Orthorhombic Pt7AuSn from first principles

This crystal was built from Pd8Sn (I4/mmm) by replacing 87.5% of the Pd by Pt in an ordered pattern, then replacing Pd by Au.

VASP relaxed the cell in PBEsol, with PBE PAW potentials (Sn_d, Pt, Au), a 450 eV cutoff, Gaussian smearing of 0.1 eV. A copy was also relaxed with the machine-learned potential MACE-MPA-0, r2SCAN (VASP) and SCAN+rVV10 (VASP).

Computing times, on virtual CPUs of a shared Intel Xeon server
Method | k-points | One run
PBEsol (VASP) | 9×9×9 | 2.3 min on 8 CPUs
r2SCAN (VASP) | 9×9×9 | 2.6 min on 16 CPUs
SCAN+rVV10 (VASP) | 9×9×9 | 4.3 min on 16 CPUs
MACE-MPA-0 | n/a | under 1 s on 1 CPU
One run is the wall time to compute the 9-atom cell from scratch, at fixed geometry with those k-points, plus any analysis of its bands, orbitals and charges, which differs between methods.

SCAN+rVV10 is the meta-GGA SCAN with nonlocal correlation for dispersion forces. The density of states is a broadened average over interpolated bands, and can be 20% or more from the value at the Fermi level itself.

data_Pt7AuSn
_symmetry_space_group_name_H-M 'Imm2'
_symmetry_Int_Tables_number 44
_cell_length_a 3.974
_cell_length_b 8.434
_cell_length_c 8.415
_cell_angle_alpha 90
_cell_angle_beta 90
_cell_angle_gamma 90
loop_
_atom_site_label
_atom_site_fract_x
_atom_site_fract_y
_atom_site_fract_z
Pt1 0 0.3329 0.6655
Pt2 0 0.3335 0.3322
Pt3 0 0 0.6673
Au1 0 0 0.336
Pt4 0 0.3323 0.0022
Sn1 0 0 0.9968

At 0 K, MACE-MPA-0 finds no imaginary vibration in a supercell of 72 atoms.

Property | PBEsol | MACE-MPA-0 | r2SCAN | SCAN+rVV10
Formation energy (eV/atom) | −0.127 | −0.113 | −0.124 | −0.110
Volume per atom (Å³) | 15.67 | 16.36 | 16.00 | 15.40
Bulk modulus (GPa) | n/a | 204 | n/a | n/a
Density of states at E_F (states/eV per atom) | 0.91 | n/a | 0.86 | 0.82

It has no band gap in PBEsol, and the states at the Fermi level are mainly Pt d.